Relaxed structures: Hf5Co2Au

One point defect at a time was put into Hf5Co2Au: Hf-on-Co antisite; Au-on-Co antisite; Hf interstitial. The perfect cell has 32 atoms. Its lattice was held, and the atoms relaxed.

Hf5Co2Au (I4/mcm), relaxed in r2SCAN:
{"group": "I4/mcm", "cell": {"a": 7.175, "c": 11.374}, "sites": [["Au", "4a", 0, 0, 0.25], ["Co", "8h", 0.1319, 0.3681, 0], ["Hf", "4c", 0, 0, 0], ["Hf", "16l", 0.1548, 0.3452, 0.3613]]}

Hf5Co2Au (I4/mcm), relaxed in PBEsol:
{"group": "I4/mcm", "cell": {"a": 7.095, "c": 11.371}, "sites": [["Au", "4a", 0, 0, 0.25], ["Co", "8h", 0.1313, 0.3687, 0], ["Hf", "4c", 0, 0, 0], ["Hf", "16l", 0.1553, 0.3447, 0.3602]]}

A neutral Hf-on-Co antisite in Hf5Co2Au (I4/mcm), 32-atom cell, relaxed in r2SCAN:
{"group": "Amm2", "cell": {"a": 11.374, "b": 10.147, "c": 10.147}, "sites": [["Au", "8f", 0.2498, 0.2456, 0.7466], ["Co", "2a", 0, 0, 0.1335], ["Co", "2a", 0, 0, 0.8684], ["Co", "2b", 0.5, 0, 0.3698], ["Co", "4d", 0, 0.1318, 0.4967], ["Co", "4e", 0.5, 0.1261, 0.9811], ["Hf", "2b", 0.5, 0, 0.6614], ["Hf", "4c", 0.1378, 0, 0.3367], ["Hf", "4c", 0.1397, 0, 0.6444], ["Hf", "4c", 0.3335, 0, 0.8623], ["Hf", "4c", 0.361, 0, 0.1544], ["Hf", "4d", 0, 0.2396, 0.7599], ["Hf", "4e", 0.5, 0.2406, 0.2496], ["Hf", "8f", 0.1365, 0.1555, 0.0127], ["Hf", "8f", 0.3556, 0.1612, 0.4899]]}

A neutral Hf-on-Co antisite in Hf5Co2Au (I4/mcm), 32-atom cell, relaxed in PBEsol:
{"group": "Amm2", "cell": {"a": 11.371, "b": 10.034, "c": 10.034}, "sites": [["Au", "8f", 0.2496, 0.2464, 0.7472], ["Co", "2a", 0, 0, 0.131], ["Co", "2a", 0, 0, 0.8671], ["Co", "2b", 0.5, 0, 0.37], ["Co", "4d", 0, 0.1311, 0.4955], ["Co", "4e", 0.5, 0.1257, 0.9827], ["Hf", "2b", 0.5, 0, 0.6616], ["Hf", "4c", 0.139, 0, 0.3345], ["Hf", "4c", 0.1405, 0, 0.6433], ["Hf", "4c", 0.3323, 0, 0.8612], ["Hf", "4c", 0.3604, 0, 0.1546], ["Hf", "4d", 0, 0.2386, 0.7603], ["Hf", "4e", 0.5, 0.2406, 0.2504], ["Hf", "8f", 0.1374, 0.1569, 0.0133], ["Hf", "8f", 0.355, 0.1616, 0.4908]]}

A neutral Au-on-Co antisite in Hf5Co2Au (I4/mcm), 32-atom cell, relaxed in r2SCAN:
{"group": "Amm2", "cell": {"a": 11.374, "b": 10.147, "c": 10.147}, "sites": [["Au", "2b", 0.5, 0, 0.6285], ["Au", "8f", 0.249, 0.241, 0.7467], ["Co", "2a", 0, 0, 0.1347], ["Co", "2a", 0, 0, 0.8713], ["Co", "2b", 0.5, 0, 0.3671], ["Co", "4d", 0, 0.1317, 0.4999], ["Co", "4e", 0.5, 0.1314, 0.001], ["Hf", "4c", 0.1367, 0, 0.3431], ["Hf", "4c", 0.1404, 0, 0.6505], ["Hf", "4c", 0.3555, 0, 0.8629], ["Hf", "4c", 0.3605, 0, 0.164], ["Hf", "4d", 0, 0.2406, 0.7645], ["Hf", "4e", 0.5, 0.2475, 0.7355], ["Hf", "8f", 0.1378, 0.1553, 0.0177], ["Hf", "8f", 0.3566, 0.1664, 0.4744]]}

A neutral Au-on-Co antisite in Hf5Co2Au (I4/mcm), 32-atom cell, relaxed in PBEsol:
{"group": "Amm2", "cell": {"a": 11.371, "b": 10.034, "c": 10.034}, "sites": [["Au", "2b", 0.5, 0, 0.6285], ["Au", "8f", 0.2489, 0.2409, 0.7468], ["Co", "2a", 0, 0, 0.1328], ["Co", "2a", 0, 0, 0.8711], ["Co", "2b", 0.5, 0, 0.3676], ["Co", "4d", 0, 0.131, 0.4998], ["Co", "4e", 0.5, 0.1308, 0.0011], ["Hf", "4c", 0.1373, 0, 0.3409], ["Hf", "4c", 0.1414, 0, 0.6498], ["Hf", "4c", 0.3544, 0, 0.863], ["Hf", "4c", 0.3597, 0, 0.1654], ["Hf", "4d", 0, 0.2396, 0.7647], ["Hf", "4e", 0.5, 0.2476, 0.7363], ["Hf", "8f", 0.1386, 0.1568, 0.0182], ["Hf", "8f", 0.3557, 0.1667, 0.4747]]}

A neutral Hf interstitial in Hf5Co2Au (I4/mcm), 32-atom cell, relaxed in r2SCAN:
33
Lattice="-7.1747 0 0 0 -7.1747 0 0 0 11.3738" pbc="T T T"
Hf -0.163 -6.952 0.054
Hf -3.81 -3.424 0.054
Hf -1.457 -4.495 1.471
Hf -6.267 -2.13 1.471
Hf -4.504 -6.258 1.648
Hf -2.375 -1.212 1.567
Co -6.178 -4.584 1.727
Au -7.118 -7.074 2.875
Au -3.688 -3.644 2.875
Hf -2.308 -6.178 4.084
Hf -1.077 -2.51 4.136
Hf -4.584 -1.28 4.084
Hf -6.028 -4.734 4.197
Co -2.569 -1.018 5.612
Co -4.465 -6.297 5.669
Co -0.954 -4.549 5.734
Hf -3.5 -3.796 5.708
Co -6.213 -2.633 5.734
Hf -6.966 -0.087 5.708
Hf -2.318 -6.245 7.17
Hf -1.145 -2.442 7.237
Hf -4.517 -1.27 7.17
Hf -6.097 -4.665 7.283
Au -7.15 -6.929 8.544
Au -3.833 -3.612 8.544
Hf -4.431 -6.331 9.451
Hf -1.581 -4.6 9.633
Hf -6.162 -2.007 9.633
Hf -2.408 -1.18 9.753
Hf -6.16 -4.602 10.683
Co -0.966 -2.621 11.168
Co -2.668 -6.219 11.337
Co -4.543 -0.92 11.337

A neutral Hf interstitial in Hf5Co2Au (I4/mcm), 32-atom cell, relaxed in PBEsol:
33
Lattice="-7.0952 0 0 0 -7.0952 0 0 0 11.3713" pbc="T T T"
Hf -0.131 -6.889 0.056
Hf -3.753 -3.417 0.056
Hf -1.426 -4.459 1.496
Hf -6.184 -2.122 1.496
Hf -2.323 -1.225 1.567
Hf -4.422 -6.22 1.668
Co -6.077 -4.565 1.704
Au -7.035 -6.981 2.872
Au -3.662 -3.608 2.872
Hf -2.28 -6.095 4.081
Hf -1.103 -2.445 4.121
Hf -4.548 -1.268 4.081
Hf -5.989 -4.654 4.185
Co -2.566 -0.981 5.616
Co -4.435 -6.207 5.67
Co -0.961 -4.474 5.722
Hf -3.486 -3.744 5.705
Co -6.169 -2.587 5.722
Hf -6.899 -0.062 5.705
Hf -2.294 -6.152 7.181
Hf -1.159 -2.388 7.249
Hf -4.491 -1.254 7.181
Hf -6.05 -4.593 7.292
Au -7.074 -6.856 8.54
Au -3.787 -3.569 8.54
Hf -4.371 -6.272 9.437
Hf -1.551 -4.549 9.627
Hf -6.094 -1.997 9.627
Hf -2.369 -1.179 9.744
Hf -6.076 -4.567 10.645
Co -0.94 -2.607 11.176
Co -2.611 -6.174 11.338
Co -4.469 -0.937 11.338
